Relaxed structures: CdSO4

In CdSO4, one Cd atom in 4 was replaced by Cu, Ag or In. All runs used one cell of 24 atoms, in which the atoms and the lattice relaxed.

Cu substituting for Cd in CdSO4 (Pmn21), 1 in 4, spin-polarized, relaxed in PBE:
24
Lattice="0 -5.269 5.2819 0 4.617 4.6336 -6.4507 4.943 -0.3242" pbc="T T T"
O -3.225 1.921 0.451
S -3.225 3.374 0.806
Cd -0.004 -1.052 1.473
O -3.225 3.492 2.296
O -5.095 5.543 2.8
O -6.31 7.702 2.796
O -1.015 0.597 2.954
S -6.328 6.301 3.273
O -0.14 -2.184 3.445
Cu -3.225 5.406 3.366
Cd -3.225 0.344 3.745
S -0.123 -3.585 3.922
O -6.429 6.273 4.752
O -4.42 3.699 5.175
O -2.03 3.699 5.175
O -0.021 -3.613 5.4
O -4.42 -1.195 5.496
O -2.031 -1.195 5.496
O -3.225 1.563 5.488
S -3.225 3.024 5.767
Cd -6.446 3.565 6.106
O -3.225 3.115 7.259
O -5.435 5.214 7.587
O -1.356 0.274 8.082

Ag substituting for Cd in CdSO4 (Pmn21), 1 in 4, spin-polarized, relaxed in PBE:
24
Lattice="0 -4.9736 4.9984 0 4.7725 4.7974 -6.5894 4.873 -0.1005" pbc="T T T"
O -3.295 1.844 0.667
S -3.295 3.296 0.987
Cd -0.024 -0.706 1.334
O -3.295 3.41 2.478
O -1.209 0.876 2.939
O -5.432 5.609 2.856
O -6.504 7.824 3.123
O -0.085 -1.922 3.325
Ag -3.295 5.48 3.496
S -6.583 6.387 3.473
S -0.006 -3.359 3.674
Cd -3.295 0.566 3.774
O -6.588 6.234 4.95
O -0.001 -3.512 5.151
O -4.496 3.828 5.338
O -2.093 3.828 5.338
O -4.493 -0.988 5.394
O -2.097 -0.988 5.394
O -3.295 1.714 5.685
S -3.295 3.179 5.961
Cd -6.565 4.067 6.132
O -3.295 3.354 7.442
O -5.381 5.649 7.737
O -1.157 0.636 7.855
